Relaxed structures: CoNi3Si8

In CoNi3Si8, every Ni atom was replaced by Pd or Pt. Each began in the structure of CoNi3Si8, and the atoms and the lattice relaxed within its symmetry.

CoNi3Si8 (Cmmm), relaxed in SOGGA (VASP):
{"group": "Cmmm", "cell": {"a": 7.555, "b": 10.636, "c": 3.782}, "sites": [["Co", "2b", 0, 0.5, 0], ["Ni", "2a", 0, 0, 0], ["Ni", "4f", 0.25, 0.25, 0.5], ["Si", "4j", 0, 0.1259, 0.5], ["Si", "4j", 0, 0.378, 0.5], ["Si", "8p", 0.246, 0.3757, 0]]}

CoNi3Si8 (Cmmm), relaxed in optB86b-vdW (VASP):
{"group": "Cmmm", "cell": {"a": 7.633, "b": 10.742, "c": 3.824}, "sites": [["Co", "2b", 0, 0.5, 0], ["Ni", "2a", 0, 0, 0], ["Ni", "4f", 0.25, 0.25, 0.5], ["Si", "4j", 0, 0.1259, 0.5], ["Si", "4j", 0, 0.3781, 0.5], ["Si", "8p", 0.2459, 0.3757, 0]]}

CoNi3Si8 (Cmmm), relaxed in r2SCAN+SOC (our DFT code):
{"group": "Cmmm", "cell": {"a": 7.578, "b": 10.672, "c": 3.788}, "sites": [["Co", "2b", 0, 0.5, 0], ["Ni", "2a", 0, 0, 0], ["Ni", "4f", 0.25, 0.25, 0.5], ["Si", "4j", 0, 0.126, 0.5], ["Si", "4j", 0, 0.378, 0.5], ["Si", "8p", 0.2459, 0.3759, 0]]}

CoNi3Si8 (Cmmm), relaxed in HSE06 (our DFT code):
{"group": "Cmmm", "cell": {"a": 7.553, "b": 10.66, "c": 3.778}, "sites": [["Co", "2b", 0, 0.5, 0], ["Ni", "2a", 0, 0, 0], ["Ni", "4f", 0.25, 0.25, 0.5], ["Si", "4j", 0, 0.1261, 0.5], ["Si", "4j", 0, 0.3781, 0.5], ["Si", "8p", 0.2457, 0.3759, 0]]}

CoPd3Si8 (Cmmm), relaxed in r2SCAN (our DFT code):
{"group": "Cmmm", "cell": {"a": 7.945, "b": 11.449, "c": 3.935}, "sites": [["Co", "2b", 0, 0.5, 0], ["Pd", "2a", 0, 0, 0], ["Pd", "4f", 0.25, 0.25, 0.5], ["Si", "4j", 0, 0.1267, 0.5], ["Si", "4j", 0, 0.3858, 0.5], ["Si", "8p", 0.236, 0.3815, 0]]}

CoPd3Si8 (Cmmm), relaxed in PBEsol (our DFT code):
{"group": "Cmmm", "cell": {"a": 7.936, "b": 11.446, "c": 3.926}, "sites": [["Co", "2b", 0, 0.5, 0], ["Pd", "2a", 0, 0, 0], ["Pd", "4f", 0.25, 0.25, 0.5], ["Si", "4j", 0, 0.1268, 0.5], ["Si", "4j", 0, 0.3855, 0.5], ["Si", "8p", 0.2361, 0.3815, 0]]}

CoPd3Si8 (Cmmm), relaxed in SOGGA (VASP):
{"group": "Cmmm", "cell": {"a": 7.903, "b": 11.399, "c": 3.915}, "sites": [["Co", "2b", 0, 0.5, 0], ["Pd", "2a", 0, 0, 0], ["Pd", "4f", 0.25, 0.25, 0.5], ["Si", "4j", 0, 0.1267, 0.5], ["Si", "4j", 0, 0.3855, 0.5], ["Si", "8p", 0.2364, 0.3813, 0]]}

CoPd3Si8 (Cmmm), relaxed in optB86b-vdW (VASP):
{"group": "Cmmm", "cell": {"a": 7.986, "b": 11.596, "c": 3.945}, "sites": [["Co", "2b", 0, 0.5, 0], ["Pd", "2a", 0, 0, 0], ["Pd", "4f", 0.25, 0.25, 0.5], ["Si", "4j", 0, 0.127, 0.5], ["Si", "4j", 0, 0.3857, 0.5], ["Si", "8p", 0.236, 0.3817, 0]]}

CoPd3Si8 (Cmmm), relaxed in r2SCAN+SOC (our DFT code):
{"group": "Cmmm", "cell": {"a": 7.951, "b": 11.436, "c": 3.938}, "sites": [["Co", "2b", 0, 0.5, 0], ["Pd", "2a", 0, 0, 0], ["Pd", "4f", 0.25, 0.25, 0.5], ["Si", "4j", 0, 0.1267, 0.5], ["Si", "4j", 0, 0.3857, 0.5], ["Si", "8p", 0.236, 0.3815, 0]]}

CoPd3Si8 (Cmmm), relaxed in HSE06 (our DFT code):
{"group": "Cmmm", "cell": {"a": 7.929, "b": 11.373, "c": 3.929}, "sites": [["Co", "2b", 0, 0.5, 0], ["Pd", "2a", 0, 0, 0], ["Pd", "4f", 0.25, 0.25, 0.5], ["Si", "4j", 0, 0.1267, 0.5], ["Si", "4j", 0, 0.3855, 0.5], ["Si", "8p", 0.2361, 0.3813, 0]]}

CoPt3Si8 (Cmmm), relaxed in r2SCAN (our DFT code):
{"group": "Cmmm", "cell": {"a": 7.991, "b": 11.39, "c": 3.963}, "sites": [["Co", "2b", 0, 0.5, 0], ["Pt", "2a", 0, 0, 0], ["Pt", "4f", 0.25, 0.25, 0.5], ["Si", "4j", 0, 0.1266, 0.5], ["Si", "4j", 0, 0.386, 0.5], ["Si", "8p", 0.2348, 0.3813, 0]]}

CoPt3Si8 (Cmmm), relaxed in PBEsol (our DFT code):
{"group": "Cmmm", "cell": {"a": 7.986, "b": 11.372, "c": 3.962}, "sites": [["Co", "2b", 0, 0.5, 0], ["Pt", "2a", 0, 0, 0], ["Pt", "4f", 0.25, 0.25, 0.5], ["Si", "4j", 0, 0.1266, 0.5], ["Si", "4j", 0, 0.3859, 0.5], ["Si", "8p", 0.2349, 0.3812, 0]]}

CoPt3Si8 (Cmmm), relaxed in SOGGA (VASP):
{"group": "Cmmm", "cell": {"a": 7.956, "b": 11.342, "c": 3.947}, "sites": [["Co", "2b", 0, 0.5, 0], ["Pt", "2a", 0, 0, 0], ["Pt", "4f", 0.25, 0.25, 0.5], ["Si", "4j", 0, 0.1266, 0.5], ["Si", "4j", 0, 0.3858, 0.5], ["Si", "8p", 0.2351, 0.3812, 0]]}

CoPt3Si8 (Cmmm), relaxed in optB86b-vdW (VASP):
{"group": "Cmmm", "cell": {"a": 8.047, "b": 11.45, "c": 3.987}, "sites": [["Co", "2b", 0, 0.5, 0], ["Pt", "2a", 0, 0, 0], ["Pt", "4f", 0.25, 0.25, 0.5], ["Si", "4j", 0, 0.1268, 0.5], ["Si", "4j", 0, 0.3859, 0.5], ["Si", "8p", 0.2347, 0.3813, 0]]}

CoPt3Si8 (Cmmm), relaxed in r2SCAN+SOC (our DFT code):
{"group": "Cmmm", "cell": {"a": 7.989, "b": 11.389, "c": 3.96}, "sites": [["Co", "2b", 0, 0.5, 0], ["Pt", "2a", 0, 0, 0], ["Pt", "4f", 0.25, 0.25, 0.5], ["Si", "4j", 0, 0.1266, 0.5], ["Si", "4j", 0, 0.3859, 0.5], ["Si", "8p", 0.235, 0.3813, 0]]}

CoPt3Si8 (Cmmm), relaxed in HSE06 (our DFT code):
{"group": "Cmmm", "cell": {"a": 7.969, "b": 11.348, "c": 3.955}, "sites": [["Co", "2b", 0, 0.5, 0], ["Pt", "2a", 0, 0, 0], ["Pt", "4f", 0.25, 0.25, 0.5], ["Si", "4j", 0, 0.1265, 0.5], ["Si", "4j", 0, 0.3859, 0.5], ["Si", "8p", 0.235, 0.3812, 0]]}

CoPd3Si8 (Cmmm), held on the lattice of CoNi3Si8, relaxed in r2SCAN (our DFT code):
{"group": "Cmmm", "cell": {"a": 7.574, "b": 10.669, "c": 3.787}, "sites": [["Co", "2b", 0, 0.5, 0], ["Pd", "2a", 0, 0, 0], ["Pd", "4f", 0.25, 0.25, 0.5], ["Si", "4j", 0, 0.1257, 0.5], ["Si", "4j", 0, 0.3852, 0.5], ["Si", "8p", 0.2362, 0.3802, 0]]}

CoPd3Si8 (Cmmm), held on the lattice of CoNi3Si8, relaxed in PBEsol (our DFT code):
{"group": "Cmmm", "cell": {"a": 7.577, "b": 10.671, "c": 3.795}, "sites": [["Co", "2b", 0, 0.5, 0], ["Pd", "2a", 0, 0, 0], ["Pd", "4f", 0.25, 0.25, 0.5], ["Si", "4j", 0, 0.1255, 0.5], ["Si", "4j", 0, 0.3852, 0.5], ["Si", "8p", 0.2363, 0.3799, 0]]}

CoPd3Si8 (Cmmm), held on the lattice of CoNi3Si8, relaxed in SOGGA (VASP):
{"group": "Cmmm", "cell": {"a": 7.556, "b": 10.635, "c": 3.782}, "sites": [["Co", "2b", 0, 0.5, 0], ["Pd", "2a", 0, 0, 0], ["Pd", "4f", 0.25, 0.25, 0.5], ["Si", "4j", 0, 0.1256, 0.5], ["Si", "4j", 0, 0.3851, 0.5], ["Si", "8p", 0.2364, 0.3799, 0]]}

CoPd3Si8 (Cmmm), held on the lattice of CoNi3Si8, relaxed in optB86b-vdW (VASP):
{"group": "Cmmm", "cell": {"a": 7.633, "b": 10.741, "c": 3.824}, "sites": [["Co", "2b", 0, 0.5, 0], ["Pd", "2a", 0, 0, 0], ["Pd", "4f", 0.25, 0.25, 0.5], ["Si", "4j", 0, 0.1256, 0.5], ["Si", "4j", 0, 0.3852, 0.5], ["Si", "8p", 0.2361, 0.38, 0]]}

CoPd3Si8 (Cmmm), held on the lattice of CoNi3Si8, relaxed in r2SCAN+SOC (our DFT code):
{"group": "Cmmm", "cell": {"a": 7.577, "b": 10.672, "c": 3.788}, "sites": [["Co", "2b", 0, 0.5, 0], ["Pd", "2a", 0, 0, 0], ["Pd", "4f", 0.25, 0.25, 0.5], ["Si", "4j", 0, 0.1257, 0.5], ["Si", "4j", 0, 0.3851, 0.5], ["Si", "8p", 0.2362, 0.3802, 0]]}

CoPd3Si8 (Cmmm), held on the lattice of CoNi3Si8, relaxed in HSE06 (our DFT code):
{"group": "Cmmm", "cell": {"a": 7.553, "b": 10.66, "c": 3.778}, "sites": [["Co", "2b", 0, 0.5, 0], ["Pd", "2a", 0, 0, 0], ["Pd", "4f", 0.25, 0.25, 0.5], ["Si", "4j", 0, 0.1257, 0.5], ["Si", "4j", 0, 0.3852, 0.5], ["Si", "8p", 0.2363, 0.3802, 0]]}
